Relaxed structures: Nb5Mn

In Nb5Mn, a fraction x of the Mn atoms was replaced by Re. Every composition used one cell of 12 atoms with 2 of these sites, and the atoms and the lattice relaxed.

Nb5Mn (P4/mmm), relaxed in optB88-vdW (VASP):
{"group": "P4/mmm", "cell": {"a": 3.2, "c": 9.831}, "sites": [["Mn", "1d", 0.5, 0.5, 0.5], ["Nb", "1a", 0, 0, 0], ["Nb", "2g", 0, 0, 0.3482], ["Nb", "2h", 0.5, 0.5, 0.1714]]}

Nb5Mn (P4/mmm), relaxed in MS0 (VASP):
{"group": "P4/mmm", "cell": {"a": 3.191, "c": 9.784}, "sites": [["Mn", "1d", 0.5, 0.5, 0.5], ["Nb", "1a", 0, 0, 0], ["Nb", "2g", 0, 0, 0.3489], ["Nb", "2h", 0.5, 0.5, 0.1702]]}

Nb5Mn (P4/mmm), relaxed in r2SCAN+rVV10 (our DFT code):
{"group": "P4/mmm", "cell": {"a": 3.187, "c": 9.813}, "sites": [["Mn", "1d", 0.5, 0.5, 0.5], ["Nb", "1a", 0, 0, 0], ["Nb", "2g", 0, 0, 0.3488], ["Nb", "2h", 0.5, 0.5, 0.1709]]}

Nb5Mn (P4/mmm), relaxed in HSE03 (our DFT code):
{"group": "P4/mmm", "cell": {"a": 3.184, "c": 9.845}, "sites": [["Mn", "1d", 0.5, 0.5, 0.5], ["Nb", "1a", 0, 0, 0], ["Nb", "2g", 0, 0, 0.3499], ["Nb", "2h", 0.5, 0.5, 0.1694]]}

Nb5Mn (P4/mmm), relaxed in HSE06 (our DFT code):
{"group": "P4/mmm", "cell": {"a": 3.181, "c": 9.849}, "sites": [["Mn", "1d", 0.5, 0.5, 0.5], ["Nb", "1a", 0, 0, 0], ["Nb", "2g", 0, 0, 0.35], ["Nb", "2h", 0.5, 0.5, 0.1691]]}

Nb10MnRe (I4/mmm), relaxed in PBEsol (our DFT code):
{"group": "I4/mmm", "cell": {"a": 4.517, "c": 19.57}, "sites": [["Mn", "2a", 0, 0, 0], ["Nb", "4d", 0, 0.5, 0.25], ["Nb", "4e", 0, 0, 0.1653], ["Nb", "4e", 0, 0, 0.3346], ["Nb", "8g", 0, 0.5, 0.078], ["Re", "2b", 0, 0, 0.5]]}

Nb10MnRe (I4/mmm), relaxed in optB88-vdW (VASP):
{"group": "I4/mmm", "cell": {"a": 4.56, "c": 19.774}, "sites": [["Mn", "2a", 0, 0, 0], ["Nb", "4d", 0, 0.5, 0.25], ["Nb", "4e", 0, 0, 0.1653], ["Nb", "4e", 0, 0, 0.3346], ["Nb", "8g", 0, 0.5, 0.078], ["Re", "2b", 0, 0, 0.5]]}

Nb10MnRe (I4/mmm), relaxed in MS0 (VASP):
{"group": "I4/mmm", "cell": {"a": 4.538, "c": 19.687}, "sites": [["Mn", "2a", 0, 0, 0], ["Nb", "4d", 0, 0.5, 0.25], ["Nb", "4e", 0, 0, 0.1661], ["Nb", "4e", 0, 0, 0.3351], ["Nb", "8g", 0, 0.5, 0.0776], ["Re", "2b", 0, 0, 0.5]]}

Nb10MnRe (I4/mmm), relaxed in r2SCAN+rVV10 (our DFT code):
{"group": "I4/mmm", "cell": {"a": 4.541, "c": 19.723}, "sites": [["Mn", "2a", 0, 0, 0], ["Nb", "4d", 0, 0.5, 0.25], ["Nb", "4e", 0, 0, 0.1656], ["Nb", "4e", 0, 0, 0.3346], ["Nb", "8g", 0, 0.5, 0.0776], ["Re", "2b", 0, 0, 0.5]]}

Nb10MnRe (I4/mmm), relaxed in HSE03 (our DFT code):
{"group": "I4/mmm", "cell": {"a": 4.54, "c": 19.74}, "sites": [["Mn", "2a", 0, 0, 0], ["Nb", "4d", 0, 0.5, 0.25], ["Nb", "4e", 0, 0, 0.1666], ["Nb", "4e", 0, 0, 0.3347], ["Nb", "8g", 0, 0.5, 0.0774], ["Re", "2b", 0, 0, 0.5]]}

Nb10MnRe (I4/mmm), relaxed in HSE06 (our DFT code):
{"group": "I4/mmm", "cell": {"a": 4.54, "c": 19.721}, "sites": [["Mn", "2a", 0, 0, 0], ["Nb", "4d", 0, 0.5, 0.25], ["Nb", "4e", 0, 0, 0.1668], ["Nb", "4e", 0, 0, 0.3346], ["Nb", "8g", 0, 0.5, 0.0774], ["Re", "2b", 0, 0, 0.5]]}

Nb5Re (P4/mmm), relaxed in r2SCAN (our DFT code):
{"group": "P4/mmm", "cell": {"a": 3.241, "c": 9.916}, "sites": [["Nb", "1a", 0, 0, 0], ["Nb", "2g", 0, 0, 0.3417], ["Nb", "2h", 0.5, 0.5, 0.1677], ["Re", "1d", 0.5, 0.5, 0.5]]}

Nb5Re (P4/mmm), relaxed in PBEsol (our DFT code):
{"group": "P4/mmm", "cell": {"a": 3.215, "c": 9.824}, "sites": [["Nb", "1a", 0, 0, 0], ["Nb", "2g", 0, 0, 0.3409], ["Nb", "2h", 0.5, 0.5, 0.1679], ["Re", "1d", 0.5, 0.5, 0.5]]}

Nb5Re (P4/mmm), relaxed in r2SCAN+rVV10 (our DFT code):
{"group": "P4/mmm", "cell": {"a": 3.232, "c": 9.889}, "sites": [["Nb", "1a", 0, 0, 0], ["Nb", "2g", 0, 0, 0.3416], ["Nb", "2h", 0.5, 0.5, 0.1678], ["Re", "1d", 0.5, 0.5, 0.5]]}
